Relaxed structures: WMo5N6

Shear strain was applied to WMo5N6 between [100] and [001]. The strain is the decrease of the right angle between them, in hundredths of a radian. Indices refer to the conventional cell of the ordered crystal (C2/m). On the hexagonal axes of the simpler crystal in which Mo and W aren't told apart, [001] is of the type <0001> and [100] is of the type <10-10>. Only the atoms relaxed in the strained cells.

WMo5N6 (C2/m), unstable to distortion according to a learned potential, relaxed in PBE (VASP):
{"group": "C2/m", "cell": {"a": 14.873, "b": 2.857, "c": 5.709, "beta": 90.03}, "sites": [["Mo", "2a", 0, 0, 0], ["Mo", "4i", 0.1668, 0.5, 0.9999], ["Mo", "4i", 0.1673, 0.5, 0.4999], ["N", "4i", 0.055, 0.5, 0.252], ["N", "4i", 0.1103, 0, 0.7482], ["N", "4i", 0.2223, 0, 0.2482], ["W", "2c", 0, 0, 0.5]]}

WMo5N6 (C2/m), +1.12% shear strain between [100] and [001], relaxed in PBE (VASP):
{"group": "C2/m", "cell": {"a": 14.873, "b": 2.857, "c": 5.709, "beta": 90.62}, "sites": [["Mo", "2a", 0, 0, 0], ["Mo", "4i", 0.1668, 0.5, 0.0001], ["Mo", "4i", 0.1673, 0.5, 0.5001], ["N", "4i", 0.055, 0.5, 0.7481], ["N", "4i", 0.1103, 0, 0.2519], ["N", "4i", 0.2223, 0, 0.7518], ["W", "2c", 0, 0, 0.5]]}

WMo5N6 (C2/m), +2.25% shear strain between [100] and [001], relaxed in PBE (VASP):
{"group": "C2/m", "cell": {"a": 14.874, "b": 2.857, "c": 5.709, "beta": 91.26}, "sites": [["Mo", "2a", 0, 0, 0], ["Mo", "4i", 0.1668, 0.5, 0.0002], ["Mo", "4i", 0.1672, 0.5, 0.5001], ["N", "4i", 0.0549, 0.5, 0.7482], ["N", "4i", 0.1104, 0, 0.2519], ["N", "4i", 0.2223, 0, 0.7517], ["W", "2c", 0, 0, 0.5]]}

WMo5N6 (C2/m), +3.38% shear strain between [100] and [001], relaxed in PBE (VASP):
{"group": "C2/m", "cell": {"a": 14.875, "b": 2.857, "c": 5.709, "beta": 91.91}, "sites": [["Mo", "2a", 0, 0, 0], ["Mo", "4i", 0.1668, 0.5, 0.0003], ["Mo", "4i", 0.1671, 0.5, 0.5003], ["N", "4i", 0.0549, 0.5, 0.7484], ["N", "4i", 0.1104, 0, 0.2519], ["N", "4i", 0.2223, 0, 0.7517], ["W", "2c", 0, 0, 0.5]]}
